Relaxed structures: Co2Cu3Al3

In Co2Cu3Al3, every Cu atom was replaced by Ti, Ni, Rh or Ag. Each began in the structure of Co2Cu3Al3, and the atoms and the lattice relaxed within its symmetry.

Co2Cu3Al3 (Pmmm), spin-polarized, relaxed in r2SCAN (doubtful):
{"group": "Pmmm", "cell": {"a": 2.936, "b": 2.968, "c": 11.101}, "sites": [["Al", "1a", 0, 0, 0], ["Al", "2t", 0.5, 0.5, 0.3622], ["Co", "2q", 0, 0, 0.2525], ["Cu", "1c", 0, 0, 0.5], ["Cu", "2t", 0.5, 0.5, 0.1266]]}

Co2Cu3Al3 (Pmmm), spin-polarized, relaxed in HSE06 (doubtful):
{"group": "Pmmm", "cell": {"a": 2.993, "b": 2.994, "c": 11.415}, "sites": [["Al", "1a", 0, 0, 0], ["Al", "2t", 0.5, 0.5, 0.364], ["Co", "2q", 0, 0, 0.2509], ["Cu", "1c", 0, 0, 0.5], ["Cu", "2t", 0.5, 0.5, 0.1277]]}

Co2Ti3Al3 (P4/mmm), relaxed in r2SCAN:
{"group": "P4/mmm", "cell": {"a": 2.802, "c": 14.294}, "sites": [["Al", "1a", 0, 0, 0], ["Al", "2h", 0.5, 0.5, 0.359], ["Co", "2g", 0, 0, 0.2563], ["Ti", "1b", 0, 0, 0.5], ["Ti", "2h", 0.5, 0.5, 0.146]]}

Co2Ti3Al3 (P4/mmm), relaxed in HSE06:
{"group": "P4/mmm", "cell": {"a": 2.788, "c": 14.32}, "sites": [["Al", "1a", 0, 0, 0], ["Al", "2h", 0.5, 0.5, 0.3589], ["Co", "2g", 0, 0, 0.2565], ["Ti", "1b", 0, 0, 0.5], ["Ti", "2h", 0.5, 0.5, 0.1459]]}

Co2Ni3Al3 (started in P4/mmm), relaxed in r2SCAN:
{"group": "Pmmm", "cell": {"a": 2.815, "b": 2.818, "c": 11.364}, "sites": [["Al", "1a", 0, 0, 0], ["Al", "2t", 0.5, 0.5, 0.3695], ["Co", "2q", 0, 0, 0.2529], ["Ni", "1c", 0, 0, 0.5], ["Ni", "2t", 0.5, 0.5, 0.1235]]}

Co2Rh3Al3 (P4/mmm), spin-polarized, relaxed in r2SCAN:
{"group": "P4/mmm", "cell": {"a": 2.913, "c": 12.133}, "sites": [["Al", "1a", 0, 0, 0], ["Al", "2h", 0.5, 0.5, 0.3733], ["Co", "2g", 0, 0, 0.2532], ["Rh", "1b", 0, 0, 0.5], ["Rh", "2h", 0.5, 0.5, 0.1235]]}

Co2Rh3Al3 (P4/mmm), spin-polarized, relaxed in HSE06:
{"group": "P4/mmm", "cell": {"a": 2.959, "c": 11.964}, "sites": [["Al", "1a", 0, 0, 0], ["Al", "2h", 0.5, 0.5, 0.3732], ["Co", "2g", 0, 0, 0.2523], ["Rh", "1b", 0, 0, 0.5], ["Rh", "2h", 0.5, 0.5, 0.1232]]}

Co2Ag3Al3 (started in P4/mmm), spin-polarized, relaxed in r2SCAN (doubtful):
{"group": "Pmmm", "cell": {"a": 3.024, "b": 3.037, "c": 12.588}, "sites": [["Ag", "1c", 0, 0, 0.5], ["Ag", "2t", 0.5, 0.5, 0.1318], ["Al", "1a", 0, 0, 0], ["Al", "2t", 0.5, 0.5, 0.3563], ["Co", "2q", 0, 0, 0.2667]]}

Co2Ag3Al3 (started in P4/mmm), spin-polarized, relaxed in HSE06 (doubtful):
{"group": "Pmmm", "cell": {"a": 3.092, "b": 3.093, "c": 12.6}, "sites": [["Ag", "1c", 0, 0, 0.5], ["Ag", "2t", 0.5, 0.5, 0.1312], ["Al", "1a", 0, 0, 0], ["Al", "2t", 0.5, 0.5, 0.357], ["Co", "2q", 0, 0, 0.2645]]}

Co2Ti3Al3 (Pmmm), held on the lattice of Co2Cu3Al3, relaxed in PBEsol:
{"group": "Pmmm", "cell": {"a": 2.91, "b": 2.945, "c": 11.081}, "sites": [["Al", "1a", 0, 0, 0], ["Al", "2t", 0.5, 0.5, 0.3603], ["Co", "2q", 0, 0, 0.2422], ["Ti", "1c", 0, 0, 0.5], ["Ti", "2t", 0.5, 0.5, 0.1318]]}

Co2Ti3Al3 (Pmmm), held on the lattice of Co2Cu3Al3, relaxed in r2SCAN:
{"group": "Pmmm", "cell": {"a": 2.936, "b": 2.968, "c": 11.102}, "sites": [["Al", "1a", 0, 0, 0], ["Al", "2t", 0.5, 0.5, 0.3601], ["Co", "2q", 0, 0, 0.2426], ["Ti", "1c", 0, 0, 0.5], ["Ti", "2t", 0.5, 0.5, 0.1315]]}

Co2Ti3Al3 (Pmmm), held on the lattice of Co2Cu3Al3, relaxed in HSE06:
{"group": "Pmmm", "cell": {"a": 2.992, "b": 2.994, "c": 11.415}, "sites": [["Al", "1a", 0, 0, 0], ["Al", "2t", 0.5, 0.5, 0.3578], ["Co", "2q", 0, 0, 0.2404], ["Ti", "1c", 0, 0, 0.5], ["Ti", "2t", 0.5, 0.5, 0.1317]]}
